Relaxed structures: Ga3AlAs2Sb2

In Ga3AlAs2Sb2, every Sb atom was replaced by N or Bi. Each began in the structure of Ga3AlAs2Sb2, and the atoms and the lattice relaxed within its symmetry.

Ga3AlAs2Sb2 (P3m1), relaxed in r2SCAN:
{"group": "P3m1", "cell": {"a": 4.164, "c": 13.73}, "sites": [["Al", "1a", 0, 0, 0.2494], ["As", "1a", 0, 0, 0.4299], ["As", "1c", "2/3", "1/3", 0.1944], ["Ga", "1a", 0, 0, 0.7509], ["Ga", "1c", "2/3", "1/3", 0.0146], ["Ga", "1c", "2/3", "1/3", 0.4866], ["Sb", "1a", 0, 0, 0.9435], ["Sb", "1c", "2/3", "1/3", 0.6804]]}

Ga3AlAs2N2 (P3m1), relaxed in r2SCAN:
{"group": "P3m1", "cell": {"a": 3.596, "c": 11.919}, "sites": [["Al", "1a", 0, 0, 0.2508], ["As", "1a", 0, 0, 0.455], ["As", "1c", "2/3", "1/3", 0.1633], ["Ga", "1a", 0, 0, 0.7527], ["Ga", "1c", "2/3", "1/3", 0.5457], ["Ga", "1c", "2/3", "1/3", 0.9582], ["N", "1a", 0, 0, 0.915], ["N", "1c", "2/3", "1/3", 0.7092]]}

Ga3AlAs2N2 (P3m1), relaxed in PBEsol:
{"group": "P3m1", "cell": {"a": 3.578, "c": 11.975}, "sites": [["Al", "1a", 0, 0, 0.2517], ["As", "1a", 0, 0, 0.4551], ["As", "1c", "2/3", "1/3", 0.1616], ["Ga", "1a", 0, 0, 0.7526], ["Ga", "1c", "2/3", "1/3", 0.5474], ["Ga", "1c", "2/3", "1/3", 0.9567], ["N", "1a", 0, 0, 0.9148], ["N", "1c", "2/3", "1/3", 0.7099]]}

Ga3AlAs2Bi2 (P3m1), relaxed in r2SCAN:
{"group": "P3m1", "cell": {"a": 4.234, "c": 14.011}, "sites": [["Al", "1a", 0, 0, 0.2499], ["As", "1a", 0, 0, 0.4271], ["As", "1c", "2/3", "1/3", 0.1977], ["Bi", "1a", 0, 0, 0.9457], ["Bi", "1c", "2/3", "1/3", 0.6766], ["Ga", "1a", 0, 0, 0.7511], ["Ga", "1c", "2/3", "1/3", 0.0215], ["Ga", "1c", "2/3", "1/3", 0.4802]]}

Ga3AlAs2Bi2 (P3m1), relaxed in PBEsol:
{"group": "P3m1", "cell": {"a": 4.22, "c": 13.993}, "sites": [["Al", "1a", 0, 0, 0.2499], ["As", "1a", 0, 0, 0.4271], ["As", "1c", "2/3", "1/3", 0.1986], ["Bi", "1a", 0, 0, 0.9456], ["Bi", "1c", "2/3", "1/3", 0.6756], ["Ga", "1a", 0, 0, 0.7515], ["Ga", "1c", "2/3", "1/3", 0.0228], ["Ga", "1c", "2/3", "1/3", 0.4788]]}

Ga3AlAs2Bi2 (P3m1), held on the lattice of Ga3AlAs2Sb2, relaxed in r2SCAN:
{"group": "P3m1", "cell": {"a": 4.166, "c": 13.726}, "sites": [["Al", "1a", 0, 0, 0.2496], ["As", "1a", 0, 0, 0.4277], ["As", "1c", "2/3", "1/3", 0.1985], ["Bi", "1a", 0, 0, 0.9454], ["Bi", "1c", "2/3", "1/3", 0.676], ["Ga", "1a", 0, 0, 0.7511], ["Ga", "1c", "2/3", "1/3", 0.0217], ["Ga", "1c", "2/3", "1/3", 0.4797]]}

Ga3AlAs2Bi2 (P3m1), held on the lattice of Ga3AlAs2Sb2, relaxed in PBEsol:
{"group": "P3m1", "cell": {"a": 4.157, "c": 13.677}, "sites": [["Al", "1a", 0, 0, 0.2494], ["As", "1a", 0, 0, 0.4278], ["As", "1c", "2/3", "1/3", 0.1998], ["Bi", "1a", 0, 0, 0.9454], ["Bi", "1c", "2/3", "1/3", 0.675], ["Ga", "1a", 0, 0, 0.7513], ["Ga", "1c", "2/3", "1/3", 0.023], ["Ga", "1c", "2/3", "1/3", 0.4781]]}
